Relaxed structures: Y5Ru2Ga

In Y5Ru2Ga, one Ga atom in 4 was replaced by Zn or Cd. All runs used one cell of 32 atoms, in which the atoms and the lattice relaxed.

Y5Ru2Ga (Fmmm), relaxed in r2SCAN:
{"group": "Fmmm", "cell": {"a": 10.756, "b": 10.761, "c": 13.51}, "sites": [["Ga", "8f", 0.25, 0.25, 0.25], ["Ru", "8g", 0.1354, 0, 0.5], ["Ru", "8h", 0, 0.1357, 0], ["Y", "8e", 0.25, 0.25, 0], ["Y", "16m", 0, 0.1651, 0.3631], ["Y", "16n", 0.165, 0, 0.1367]]}

Y5Ru2Ga (Fmmm), relaxed in PBEsol:
{"group": "Fmmm", "cell": {"a": 10.666, "b": 10.67, "c": 13.213}, "sites": [["Ga", "8f", 0.25, 0.25, 0.25], ["Ru", "8g", 0.1373, 0, 0.5], ["Ru", "8h", 0, 0.1373, 0], ["Y", "8e", 0.25, 0.25, 0], ["Y", "16m", 0, 0.1632, 0.3625], ["Y", "16n", 0.1631, 0, 0.1375]]}

Y5Ru2Ga (Fmmm), relaxed in HSE06:
{"group": "Fmmm", "cell": {"a": 10.739, "b": 10.747, "c": 13.595}, "sites": [["Ga", "8f", 0.25, 0.25, 0.25], ["Ru", "8g", 0.1358, 0, 0.5], ["Ru", "8h", 0, 0.1363, 0], ["Y", "8e", 0.25, 0.25, 0], ["Y", "16m", 0, 0.1658, 0.3645], ["Y", "16n", 0.1656, 0, 0.1352]]}

Y5Ru2Ga (Fmmm), relaxed in HSE12s:
{"group": "Fmmm", "cell": {"a": 10.744, "b": 10.749, "c": 13.593}, "sites": [["Ga", "8f", 0.25, 0.25, 0.25], ["Ru", "8g", 0.1374, 0, 0.5], ["Ru", "8h", 0, 0.1377, 0], ["Y", "8e", 0.25, 0.25, 0], ["Y", "16m", 0, 0.165, 0.3649], ["Y", "16n", 0.1649, 0, 0.1349]]}

Zn substituting for Ga in Y5Ru2Ga (Fmmm), 1 in 4, relaxed in r2SCAN:
{"group": "C222", "cell": {"a": 10.778, "b": 13.436, "c": 10.782}, "sites": [["Ga", "2b", 0, 0.5, 0], ["Ga", "2c", 0, 0.5, 0.5], ["Ga", "2d", 0, 0, 0.5], ["Ru", "4k", 0.25, 0.25, 0.1112], ["Ru", "4k", 0.25, 0.25, 0.385], ["Ru", "8l", 0.1128, 0.2501, 0.7521], ["Y", "4g", 0, 0.2513, 0], ["Y", "4h", 0, 0.2524, 0.5], ["Y", "8l", 0.0853, 0.1135, 0.2518], ["Y", "8l", 0.0864, 0.3874, 0.2496], ["Y", "8l", 0.2488, 0.3873, 0.9136], ["Y", "8l", 0.2491, 0.1137, 0.5858], ["Zn", "2a", 0, 0, 0]]}

Zn substituting for Ga in Y5Ru2Ga (Fmmm), 1 in 4, relaxed in PBEsol:
{"group": "C222", "cell": {"a": 10.694, "b": 13.123, "c": 10.697}, "sites": [["Ga", "2b", 0, 0.5, 0], ["Ga", "2c", 0, 0.5, 0.5], ["Ga", "2d", 0, 0, 0.5], ["Ru", "4k", 0.25, 0.25, 0.1101], ["Ru", "4k", 0.25, 0.25, 0.3872], ["Ru", "8l", 0.1113, 0.2498, 0.7517], ["Y", "4g", 0, 0.2512, 0], ["Y", "4h", 0, 0.2515, 0.5], ["Y", "8l", 0.0876, 0.1127, 0.2515], ["Y", "8l", 0.088, 0.3878, 0.2497], ["Y", "8l", 0.2487, 0.3879, 0.9117], ["Y", "8l", 0.2495, 0.1128, 0.5877], ["Zn", "2a", 0, 0, 0]]}

Zn substituting for Ga in Y5Ru2Ga (Fmmm), 1 in 4, relaxed in HSE06:
{"group": "C222", "cell": {"a": 10.772, "b": 13.51, "c": 10.778}, "sites": [["Ga", "2b", 0, 0.5, 0], ["Ga", "2c", 0, 0.5, 0.5], ["Ga", "2d", 0, 0, 0.5], ["Ru", "4k", 0.25, 0.25, 0.1088], ["Ru", "4k", 0.25, 0.25, 0.3848], ["Ru", "8l", 0.1117, 0.2501, 0.7534], ["Y", "4g", 0, 0.2502, 0], ["Y", "4h", 0, 0.2543, 0.5], ["Y", "8l", 0.0851, 0.1152, 0.253], ["Y", "8l", 0.0862, 0.386, 0.2488], ["Y", "8l", 0.2475, 0.3861, 0.9135], ["Y", "8l", 0.2482, 0.1156, 0.5854], ["Zn", "2a", 0, 0, 0]]}

Zn substituting for Ga in Y5Ru2Ga (Fmmm), 1 in 4, relaxed in HSE12s:
{"group": "C222", "cell": {"a": 10.775, "b": 13.515, "c": 10.786}, "sites": [["Ga", "2b", 0, 0.5, 0], ["Ga", "2c", 0, 0.5, 0.5], ["Ga", "2d", 0, 0, 0.5], ["Ru", "4k", 0.25, 0.25, 0.1078], ["Ru", "4k", 0.25, 0.25, 0.3863], ["Ru", "8l", 0.1106, 0.2501, 0.7536], ["Y", "4g", 0, 0.2501, 0], ["Y", "4h", 0, 0.2546, 0.5], ["Y", "8l", 0.0858, 0.1157, 0.2533], ["Y", "8l", 0.0869, 0.3857, 0.2486], ["Y", "8l", 0.2473, 0.3856, 0.9129], ["Y", "8l", 0.248, 0.1159, 0.586], ["Zn", "2a", 0, 0, 0]]}

Cd substituting for Ga in Y5Ru2Ga (Fmmm), 1 in 4, relaxed in r2SCAN:
{"group": "C222", "cell": {"a": 10.807, "b": 13.479, "c": 10.81}, "sites": [["Cd", "2a", 0, 0, 0], ["Ga", "2b", 0, 0.5, 0], ["Ga", "2c", 0, 0.5, 0.5], ["Ga", "2d", 0, 0, 0.5], ["Ru", "4k", 0.25, 0.25, 0.111], ["Ru", "4k", 0.25, 0.25, 0.3864], ["Ru", "8l", 0.112, 0.2506, 0.7512], ["Y", "4g", 0, 0.2506, 0], ["Y", "4h", 0, 0.2551, 0.5], ["Y", "8l", 0.0866, 0.3874, 0.249], ["Y", "8l", 0.0866, 0.1152, 0.2551], ["Y", "8l", 0.2456, 0.3858, 0.9123], ["Y", "8l", 0.2483, 0.1138, 0.5859]]}

Cd substituting for Ga in Y5Ru2Ga (Fmmm), 1 in 4, relaxed in PBEsol:
{"group": "C222", "cell": {"a": 10.717, "b": 13.175, "c": 10.72}, "sites": [["Cd", "2a", 0, 0, 0], ["Ga", "2b", 0, 0.5, 0], ["Ga", "2c", 0, 0.5, 0.5], ["Ga", "2d", 0, 0, 0.5], ["Ru", "4k", 0.25, 0.25, 0.1101], ["Ru", "4k", 0.25, 0.25, 0.3884], ["Ru", "8l", 0.1108, 0.2501, 0.7509], ["Y", "4g", 0, 0.2512, 0], ["Y", "4h", 0, 0.2532, 0.5], ["Y", "8l", 0.0879, 0.3877, 0.2494], ["Y", "8l", 0.0887, 0.1142, 0.2545], ["Y", "8l", 0.2459, 0.3865, 0.9106], ["Y", "8l", 0.2491, 0.113, 0.5877]]}

Cd substituting for Ga in Y5Ru2Ga (Fmmm), 1 in 4, relaxed in HSE06:
{"group": "C222", "cell": {"a": 10.793, "b": 13.569, "c": 10.796}, "sites": [["Cd", "2a", 0, 0, 0], ["Ga", "2b", 0, 0.5, 0], ["Ga", "2c", 0, 0.5, 0.5], ["Ga", "2d", 0, 0, 0.5], ["Ru", "4k", 0.25, 0.25, 0.1094], ["Ru", "4k", 0.25, 0.25, 0.3861], ["Ru", "8l", 0.1113, 0.2506, 0.7522], ["Y", "4g", 0, 0.2491, 0], ["Y", "4h", 0, 0.2568, 0.5], ["Y", "8l", 0.086, 0.386, 0.248], ["Y", "8l", 0.0861, 0.1167, 0.256], ["Y", "8l", 0.2445, 0.3845, 0.9127], ["Y", "8l", 0.2475, 0.1156, 0.5852]]}

Cd substituting for Ga in Y5Ru2Ga (Fmmm), 1 in 4, relaxed in HSE12s:
{"group": "C222", "cell": {"a": 10.793, "b": 13.578, "c": 10.801}, "sites": [["Cd", "2a", 0, 0, 0], ["Ga", "2b", 0, 0.5, 0], ["Ga", "2c", 0, 0.5, 0.5], ["Ga", "2d", 0, 0, 0.5], ["Ru", "4k", 0.25, 0.25, 0.1084], ["Ru", "4k", 0.25, 0.25, 0.3873], ["Ru", "8l", 0.1103, 0.2506, 0.7524], ["Y", "4g", 0, 0.2491, 0], ["Y", "4h", 0, 0.257, 0.5], ["Y", "8l", 0.0865, 0.3857, 0.2479], ["Y", "8l", 0.0867, 0.1171, 0.2561], ["Y", "8l", 0.2445, 0.3842, 0.9121], ["Y", "8l", 0.2474, 0.1159, 0.5858]]}
